Monoclinic Zr2Ti3Si4 from first principles

The starting structure is a calculated one from the Alexandria database (agm005677679).

Method
r2SCAN: meta-GGA DFT (VASP), gave the structure
PBEsol: plane-wave DFT (VASP), relaxed for itself
PET-OMAD-S: machine-learned potential, relaxed for itself

Computing times, on virtual CPUs of a shared Intel Xeon server
Method | k-points | One run
r2SCAN (VASP) | 5×5×5 | not given
r2SCAN (GPAW) | 5×5×5 | 12 min on 8 CPUs
PBEsol (VASP) | 5×5×5 | not given
MS-PBEl (VASP) | 5×5×5 | not given
revTPSS (VASP) | 5×5×5 | not given
PET-OMAD-S | n/a | under 1 s on 1 CPU
One run is the wall time to compute the 18-atom cell from scratch, at fixed geometry with those k-points, plus any analysis of its bands, orbitals and charges, which differs between methods.

The density of states is a broadened average over interpolated bands, and can be 20% or more from the value at the Fermi level itself.

Structure
The crystal is monoclinic (P21/c). Its primitive cell in POSCAR format:
Zr2Ti3Si4
1.0
6.8303 0 0.005
0 6.8194 0
-2.1665 0 6.2738
Si Ti Zr
8 6 4
Direct
0.0066 0.6251 0.1302
0.9934 0.3749 0.8698
0.9934 0.1251 0.3698
0.0066 0.8749 0.6302
0.4217 0.0359 0.1404
0.5783 0.9641 0.8596
0.5783 0.5359 0.3596
0.4217 0.4641 0.6404
0 0.5 0.5
0 0 0
0.2485 0.1771 0.7539
0.7515 0.8229 0.2461
0.7515 0.6771 0.7461
0.2485 0.3229 0.2539
0.3081 0.6721 0.9346
0.6919 0.3279 0.0654
0.6919 0.1721 0.5654
0.3081 0.8279 0.4346

Properties
Formation energy (eV/atom): r2SCAN gives −0.964, PBEsol gives −0.999, PET-OMAD-S gives −1.005
Volume per atom (Å³): r2SCAN gives 16.24, PBEsol gives 15.89, PET-OMAD-S gives 15.87
Bulk modulus (GPa): PET-OMAD-S gives 137
Density of states within 0.4 eV of E_F (states/eV per atom): r2SCAN gives 0.59, PBEsol gives 0.62

It has no band gap in r2SCAN, and the states at the Fermi level are mainly Ti d and Zr d.

Stability
At 0 K, PET-OMAD-S finds no imaginary vibration at the zone centre.